Relaxed structures: K2O

In K2O, one O atom in 9 (6-fold site) was replaced by N or Cl. All runs used one cell of 27 atoms, in which the atoms and the lattice relaxed.

N substituting for O (6-fold site) in K2O (P-3), 1 in 9, spin-polarized, relaxed in PBE (VASP):
{"group": "R-3", "cell": {"a": 12.497, "c": 13.482}, "sites": [["K", "18f", 0.0566, 0.5622, 0.7225], ["K", "18f", 0.0721, 0.8835, 0.7974], ["K", "18f", 0.0899, 0.8706, 0.4051], ["N", "3a", 0, 0, 0], ["O", "6c", 0, 0, 0.3273], ["O", "18f", 0.0026, 0.6807, 0.2271]]}

Cl substituting for O (6-fold site) in K2O (P-3), 1 in 9, relaxed in PBE (VASP):
{"group": "R3", "cell": {"a": 12.703, "c": 14.38}, "sites": [["Cl", "3a", 0, 0, 0.117], ["K", "9b", 0.0448, 0.5687, 0.8452], ["K", "9b", 0.0815, 0.8874, 0.9096], ["K", "9b", 0.101, 0.212, 0.5228], ["K", "9b", 0.1432, 0.3785, 0.7219], ["K", "9b", 0.1943, 0.081, 0.3244], ["K", "9b", 0.2152, 0.1123, 0.7148], ["O", "3a", 0, 0, 0.4369], ["O", "3a", 0, 0, 0.7962], ["O", "9b", 0.0011, 0.6766, 0.0058], ["O", "9b", 0.01, 0.3415, 0.8927]]}
